Orthorhombic SrCaMgPSb from first principles

The starting structure is a calculated one from the Open Quantum Materials Database.

We optimised the atoms and lattice with plane-wave r2SCAN in our DFT code, keeping the symmetry. For comparison we relaxed it with the hybrid HSE06 (our DFT code), PBEsol (our DFT code) and the machine-learned potential PET-MAD-S 1.6.

Computing times, on virtual CPUs of a shared AMD EPYC server
Method | k-points | One run
r2SCAN (our DFT code) | 6×4×6 | 2.8 min on 1 CPU
PBEsol (our DFT code) | 6×4×6 | 1.7 min on 1 CPU
r2SCAN+D3(BJ)-ATM+SOC (our DFT code) | 6×4×6 | 2.9 min on 2 CPUs
OFR2 (VASP) | 6×4×6 | not given
DD-r2SCANH (our DFT code) | 3×2×3 | 98 s on 1 CPU
HSE06 (our DFT code) | 4×2×4 | 79 s on 2 CPUs
PET-MAD-S 1.6 | n/a | under 1 s on 1 CPU
One run is the wall time to compute the 10-atom cell from scratch, at fixed geometry with those k-points, plus any analysis of its bands, orbitals and charges, which differs between methods. One run of DD-r2SCANH (our DFT code) leaves out the run for its permittivity. Semilocal runs correct the energies, forces and stresses of HSE06 (our DFT code) for a coarse k-mesh, and a single run's time leaves them out.

Spin-orbit coupling is left out of the properties listed below, though the crystal holds Sb. The formation energy's elemental references include orthorhombic P. The HSE06 k-mesh is coarse, which can put its gap about 0.05 eV off.

data_SrCaMgPSb
_symmetry_space_group_name_H-M 'Cmc21'
_symmetry_Int_Tables_number 36
_cell_length_a 4.425
_cell_length_b 16.859
_cell_length_c 7.693
_cell_angle_alpha 90
_cell_angle_beta 90
_cell_angle_gamma 90
loop_
_atom_site_label
_atom_site_fract_x
_atom_site_fract_y
_atom_site_fract_z
Mg1 0 0.5965 0.2944
P1 0 0.1656 0.3814
Ca1 0 0.0378 0.6254
Sr1 0 0.2156 0.998
Sb1 0 0.4329 0.4202

Property | Method and value
Band gap (eV) | r2SCAN gives 1.23, HSE06 gives 1.49, PBEsol gives 0.80
Formation energy (eV/atom) | r2SCAN gives −1.187, HSE06 gives −1.119, PBEsol gives −1.015, PET-MAD-S 1.6 gives −1.193
Volume per atom (Å³) | r2SCAN gives 28.69, HSE06 gives 28.63, PBEsol gives 27.75, PET-MAD-S 1.6 gives 28.49
Mean static permittivity | r2SCAN gives 14.4
Bulk modulus (GPa) | HSE06 gives 43, PBEsol gives 42, PET-MAD-S 1.6 gives 41
Harmonic-mean electron mass (m_e) | r2SCAN gives 0.337, HSE06 gives 0.322, PBEsol gives 0.295

In r2SCAN the gap is indirect; the valence edge is mainly Sb p; the conduction edge is mainly Sr d and Ca d.

At 0 K, r2SCAN finds no imaginary vibration at the zone centre.